Relaxed structures: LaVO4

In LaVO4, one O atom in 16 (site 1 of 4) was replaced by H or As. All runs used one cell of 24 atoms, in which the atoms and the lattice relaxed.

H substituting for O (site 1 of 4) in LaVO4 (P21/c), 1 in 16, spin-polarized, relaxed in HSE06:
24
Lattice="-6.753 0.1512 0.0279 -1.7913 0.0975 -6.8142 0.1641 -7.228 0.0605" pbc="T T T"
O -6.245 -2.685 -6.686
O -8.276 -0.944 -6.013
O -6.289 -5.469 -5.918
La -3.937 -2.263 -5.373
V -7.298 -2.231 -5.449
O -1.678 -3.587 -5.084
O -4.027 -6.989 -5.011
La -1.735 -6.088 -4.826
V -5.214 -5.803 -4.655
O -6.196 -1.834 -4.222
O -4.388 -4.452 -4.063
O -6.312 -6.246 -3.45
O -2.074 -0.849 -3.333
H -4.059 -2.322 -2.584
O -2.136 -5.263 -2.502
V -3.183 -1.005 -1.998
La -6.709 -0.974 -1.909
O -6.641 -3.464 -1.71
O -4.492 0.061 -1.668
La -4.415 -4.721 -1.403
V -1.045 -4.79 -1.29
O -2.013 -1.486 -0.775
O -0.075 -6.051 -0.684
O -2.126 -4.295 -0.103

H substituting for O (site 1 of 4) in LaVO4 (P21/c), 1 in 16, spin-polarized, relaxed in PBEsol:
24
Lattice="-6.6992 0.1482 0.0053 -1.7994 0.1002 -6.7632 0.1611 -7.1687 0.0647" pbc="T T T"
O -6.186 -2.606 -6.703
O -8.238 -0.892 -5.993
O -6.294 -5.371 -5.883
V -7.246 -2.189 -5.438
La -3.896 -2.235 -5.296
O -1.694 -3.556 -5.065
O -4.019 -6.938 -5.01
La -1.767 -6.01 -4.797
V -5.198 -5.739 -4.631
O -6.136 -1.81 -4.193
O -4.333 -4.402 -4.016
O -6.301 -6.194 -3.414
O -2.113 -0.906 -3.336
H -4.102 -2.327 -2.623
O -2.147 -5.236 -2.491
V -3.171 -1.07 -1.976
La -6.636 -0.97 -1.906
O -6.574 -3.427 -1.727
O -4.44 0.044 -1.626
La -4.378 -4.672 -1.411
V -1.037 -4.759 -1.277
O -1.973 -1.486 -0.762
O -6.748 -5.872 -0.662
O -2.125 -4.273 -0.075

H substituting for O (site 1 of 4) in LaVO4 (P21/c), 1 in 16, spin-polarized, relaxed in r2SCAN:
24
Lattice="-6.7673 0.1512 0.0343 -1.7886 0.0995 -6.7967 0.1644 -7.2246 0.0623" pbc="T T T"
O -6.239 -2.653 -6.693
O -8.281 -0.919 -5.998
O -6.322 -5.439 -5.902
V -7.292 -2.213 -5.435
La -3.911 -2.252 -5.319
O -1.668 -3.58 -5.073
O -4.045 -6.986 -5.015
La -1.756 -6.066 -4.817
V -5.229 -5.788 -4.644
O -6.182 -1.82 -4.197
O -4.373 -4.44 -4.044
O -6.324 -6.225 -3.414
O -2.1 -0.884 -3.345
H -4.075 -2.339 -2.594
O -2.16 -5.276 -2.493
V -3.191 -1.038 -1.98
La -6.712 -0.977 -1.892
O -6.659 -3.462 -1.706
O -4.488 0.05 -1.644
La -4.435 -4.716 -1.41
V -1.054 -4.795 -1.279
O -1.999 -1.499 -0.765
O -0.07 -6.062 -0.675
O -2.134 -4.309 -0.072

As substituting for O (site 1 of 4) in LaVO4 (P21/c), 1 in 16, spin-polarized, relaxed in HSE06:
24
Lattice="-6.8183 0.0416 0.1061 -1.728 0.0928 -7.7382 0.0458 -7.1656 0.0857" pbc="T T T"
O -6.176 -2.666 -7.018
O -6.533 -5.846 -6.518
La -3.817 -2.506 -6.489
O -1.64 -1.128 -6.382
O -1.679 -3.745 -6.077
V -7.423 -2.371 -5.865
O -4.272 -0.245 -5.723
V -5.283 -6.112 -5.363
O -4.184 -4.828 -5.319
La -1.879 -6.028 -5.219
O -6.77 -2.137 -4.364
O -6.213 -6.334 -3.967
O -2.019 -0.242 -3.336
O -1.746 -4.658 -3.182
As -4.016 -2.743 -3.207
La -6.667 -0.886 -2.267
V -3.098 -0.838 -2.167
O -4.385 -7.01 -1.67
V -1.139 -4.548 -1.652
O -6.8 -3.251 -1.375
O -6.989 -5.857 -1.101
O -2.045 -1.356 -0.967
La -4.82 -4.69 -0.807
O -2.416 -4.348 -0.522

As substituting for O (site 1 of 4) in LaVO4 (P21/c), 1 in 16, spin-polarized, relaxed in PBEsol:
24
Lattice="-6.7346 0.0264 0.1377 -1.67 0.0773 -7.6445 0.0288 -7.1235 0.0741" pbc="T T T"
O -6.077 -2.637 -7.017
O -6.473 -5.862 -6.442
La -3.753 -2.486 -6.366
O -1.604 -1.108 -6.315
O -1.622 -3.728 -5.993
V -7.272 -2.363 -5.798
O -4.161 -0.24 -5.558
V -5.228 -6.065 -5.26
O -4.136 -4.758 -5.256
La -1.873 -6.003 -5.171
O -6.509 -2.119 -4.322
O -6.176 -6.232 -3.853
O -1.934 -0.297 -3.324
As -3.934 -2.799 -3.158
O -1.894 -4.645 -3.133
La -6.544 -0.922 -2.197
V -3.033 -0.884 -2.146
O -4.34 -6.988 -1.654
V -1.169 -4.54 -1.622
O -6.708 -3.271 -1.378
O -6.934 -5.874 -1.047
O -1.967 -1.382 -0.927
La -4.77 -4.703 -0.819
O -2.399 -4.333 -0.438

As substituting for O (site 1 of 4) in LaVO4 (P21/c), 1 in 16, spin-polarized, relaxed in r2SCAN:
24
Lattice="-6.837 0.0426 0.1113 -1.7253 0.0859 -7.6384 0.0465 -7.1964 0.0777" pbc="T T T"
O -6.182 -2.654 -6.992
O -6.55 -5.898 -6.434
La -3.826 -2.517 -6.386
O -1.643 -1.128 -6.367
O -1.656 -3.761 -6.02
V -7.425 -2.366 -5.825
O -4.259 -0.244 -5.599
V -5.288 -6.132 -5.267
O -4.182 -4.836 -5.264
La -1.897 -6.064 -5.202
O -6.741 -2.104 -4.322
O -6.202 -6.31 -3.845
O -1.995 -0.267 -3.316
O -1.801 -4.712 -3.158
As -4.028 -2.764 -3.159
La -6.675 -0.903 -2.187
V -3.097 -0.855 -2.146
O -4.382 -7.041 -1.647
V -1.165 -4.593 -1.622
O -6.836 -3.285 -1.365
O -7.034 -5.907 -1.025
O -2.035 -1.37 -0.932
La -4.845 -4.729 -0.821
O -2.445 -4.375 -0.49
